Relaxed structures: CuAlCr4S8

In CuAlCr4S8, one Cr atom in 8 was replaced by Mn, Cd or Sn. All runs used one cell of 28 atoms, in which the atoms and the lattice relaxed.

Mn substituting for Cr in CuAlCr4S8 (I-4m2), 1 in 8, spin-polarized, relaxed in PBE:
28
Lattice="3.5145 3.503 -4.9621 3.5162 3.5161 4.9726 7.0233 -7.0116 -0.008" pbc="T T T"
S 8.898 -3.496 -3.82
Cr 3.512 1.801 -3.757
S 5.158 -0.015 -3.637
Cu 7.018 -3.503 -2.485
S 3.513 -1.64 -1.325
S 10.54 -1.63 -1.328
S 3.52 1.636 -1.315
S 7.021 -5.378 -1.162
Cr 1.705 0.001 -1.207
Cr 5.328 -0.01 -1.196
Cr 8.736 0.001 -1.205
S 7.033 -1.646 -1.128
S 7.028 1.626 -1.146
Al 3.514 -3.507 -0.005
Al 10.537 -3.499 -0.004
Cr 7.022 -5.29 1.2
Mn 7.027 -1.694 1.202
S 1.635 0.008 1.157
S 5.407 -0.03 1.171
S 8.653 -0.026 1.163
Cr 7.031 1.693 1.212
S 5.398 -3.469 1.316
S 8.648 -3.466 1.308
S 5.388 3.504 1.326
Cu 3.52 0 2.483
S 7.019 -1.848 3.609
Cr 8.824 -3.488 3.747
S 3.512 1.885 3.81

Sn substituting for Cr in CuAlCr4S8 (I-4m2), 1 in 8, spin-polarized, relaxed in PBE:
28
Lattice="3.5364 3.6067 -5.051 3.5337 3.5343 4.9978 7.0621 -7.133 0.0492" pbc="T T T"
S 5.175 3.571 -3.888
S 8.967 -3.576 -3.812
Cr 10.599 -1.862 -3.766
Cr 3.537 1.864 -3.819
S 8.884 -0.114 -3.653
S 5.169 0.072 -3.707
Cu 7.09 -3.609 -2.462
Cu 7.046 3.602 -2.529
S 3.52 1.683 -1.375
S 3.548 -1.655 -1.339
S 10.582 -1.678 -1.299
S 7.048 -1.578 -1.339
Cr 5.342 0.067 -1.266
Cr 1.72 -0.002 -1.214
Cr 8.776 0.03 -1.23
Cr 12.427 -0.034 -1.181
S 10.615 1.617 -1.205
S 7.075 1.696 -1.204
S 7.085 5.481 -1.186
S 7.055 -5.498 -1.102
Al 3.556 3.55 -0.026
S 5.325 0.188 1.099
S 8.794 0.167 1.129
Sn 7.064 -1.711 1.211
Cr 7.066 1.792 1.173
S 5.425 3.588 1.319
S 8.794 -3.745 1.427
Al 7.045 -0.008 5.018
